Relaxed structures: GaAlB2N4

In GaAlB2N4, every Ga atom was replaced by Sc, Y or In. Each began in the structure of GaAlB2N4, and the atoms and the lattice relaxed within its symmetry.

ScAlB2N4 (P3m1), unstable to distortion according to a learned potential, relaxed in rev-vdW-DF2 (Quantum ESPRESSO):
{"group": "P3m1", "cell": {"a": 2.843, "c": 9.915}, "sites": [["Al", "1b", "1/3", "2/3", 0.2029], ["B", "1a", 0, 0, 0.9628], ["B", "1b", "1/3", "2/3", 0.7274], ["N", "1b", "1/3", "2/3", 0.0086], ["N", "1b", "1/3", "2/3", 0.5734], ["N", "1c", "2/3", "1/3", 0.2836], ["N", "1c", "2/3", "1/3", 0.778], ["Sc", "1a", 0, 0, 0.4633]]}

InAlB2N4 (P3m1), unstable to distortion according to a learned potential, relaxed in rev-vdW-DF2 (Quantum ESPRESSO):
{"group": "P3m1", "cell": {"a": 2.907, "c": 10.088}, "sites": [["Al", "1b", "1/3", "2/3", 0.1993], ["B", "1a", 0, 0, 0.9642], ["B", "1b", "1/3", "2/3", 0.7295], ["In", "1a", 0, 0, 0.4679], ["N", "1b", "1/3", "2/3", 0.0077], ["N", "1b", "1/3", "2/3", 0.5802], ["N", "1c", "2/3", "1/3", 0.2737], ["N", "1c", "2/3", "1/3", 0.7775]]}

InAlB2N4 (P3m1), held on the lattice of GaAlB2N4, relaxed in rev-vdW-DF2 (Quantum ESPRESSO):
{"group": "P3m1", "cell": {"a": 2.83, "c": 9.73}, "sites": [["Al", "1b", "1/3", "2/3", 0.1961], ["B", "1a", 0, 0, 0.9582], ["B", "1b", "1/3", "2/3", 0.7328], ["In", "1a", 0, 0, 0.4639], ["N", "1b", "1/3", "2/3", 0.0053], ["N", "1b", "1/3", "2/3", 0.5823], ["N", "1c", "2/3", "1/3", 0.2774], ["N", "1c", "2/3", "1/3", 0.7841]]}
